Relaxed structures: RbKNaSb

In RbKNaSb, every Na atom was replaced by Li, Ag, In or Hg. Each began in the structure of RbKNaSb, and the atoms and the lattice relaxed within its symmetry.

RbKNaSb (P-6m2), relaxed in r2SCAN (VASP):
{"group": "P-6m2", "cell": {"a": 5.671, "c": 11.389}, "sites": [["K", "2h", "1/3", "2/3", 0.1615], ["Na", "1e", "2/3", "1/3", 0], ["Na", "1f", "2/3", "1/3", 0.5], ["Rb", "2g", 0, 0, 0.3347], ["Sb", "1a", 0, 0, 0], ["Sb", "1d", "1/3", "2/3", 0.5]]}

RbKLiSb (P-6m2), relaxed in PBEsol (GPAW):
{"group": "P-6m2", "cell": {"a": 5.273, "c": 11.691}, "sites": [["K", "2h", "1/3", "2/3", 0.1561], ["Li", "1e", "2/3", "1/3", 0], ["Li", "1f", "2/3", "1/3", 0.5], ["Rb", "2g", 0, 0, 0.3356], ["Sb", "1a", 0, 0, 0], ["Sb", "1d", "1/3", "2/3", 0.5]]}

RbKAgSb (P-6m2), relaxed in PBEsol (GPAW):
{"group": "P-6m2", "cell": {"a": 5.05, "c": 12.142}, "sites": [["Ag", "1e", "2/3", "1/3", 0], ["Ag", "1f", "2/3", "1/3", 0.5], ["K", "2h", "1/3", "2/3", 0.1524], ["Rb", "2g", 0, 0, 0.3353], ["Sb", "1a", 0, 0, 0], ["Sb", "1d", "1/3", "2/3", 0.5]]}

RbKInSb (P-6m2), unstable to distortion according to a learned potential, relaxed in PBEsol (GPAW):
{"group": "P-6m2", "cell": {"a": 5.566, "c": 11.184}, "sites": [["In", "1e", "2/3", "1/3", 0], ["In", "1f", "2/3", "1/3", 0.5], ["K", "2h", "1/3", "2/3", 0.1649], ["Rb", "2g", 0, 0, 0.3281], ["Sb", "1a", 0, 0, 0], ["Sb", "1d", "1/3", "2/3", 0.5]]}

RbKHgSb (P-6m2), relaxed in PBEsol (GPAW):
{"group": "P-6m2", "cell": {"a": 5.508, "c": 11.313}, "sites": [["Hg", "1e", "2/3", "1/3", 0], ["Hg", "1f", "2/3", "1/3", 0.5], ["K", "2h", "1/3", "2/3", 0.1567], ["Rb", "2g", 0, 0, 0.3353], ["Sb", "1a", 0, 0, 0], ["Sb", "1d", "1/3", "2/3", 0.5]]}

RbKAgSb (P-6m2), held on the lattice of RbKNaSb, relaxed in r2SCAN (VASP):
{"group": "P-6m2", "cell": {"a": 5.671, "c": 11.387}, "sites": [["Ag", "1e", "2/3", "1/3", 0], ["Ag", "1f", "2/3", "1/3", 0.5], ["K", "2h", "1/3", "2/3", 0.1571], ["Rb", "2g", 0, 0, 0.3379], ["Sb", "1a", 0, 0, 0], ["Sb", "1d", "1/3", "2/3", 0.5]]}

RbKAgSb (P-6m2), held on the lattice of RbKNaSb, relaxed in PBEsol (GPAW):
{"group": "P-6m2", "cell": {"a": 5.622, "c": 11.222}, "sites": [["Ag", "1e", "2/3", "1/3", 0], ["Ag", "1f", "2/3", "1/3", 0.5], ["K", "2h", "1/3", "2/3", 0.1577], ["Rb", "2g", 0, 0, 0.3377], ["Sb", "1a", 0, 0, 0], ["Sb", "1d", "1/3", "2/3", 0.5]]}
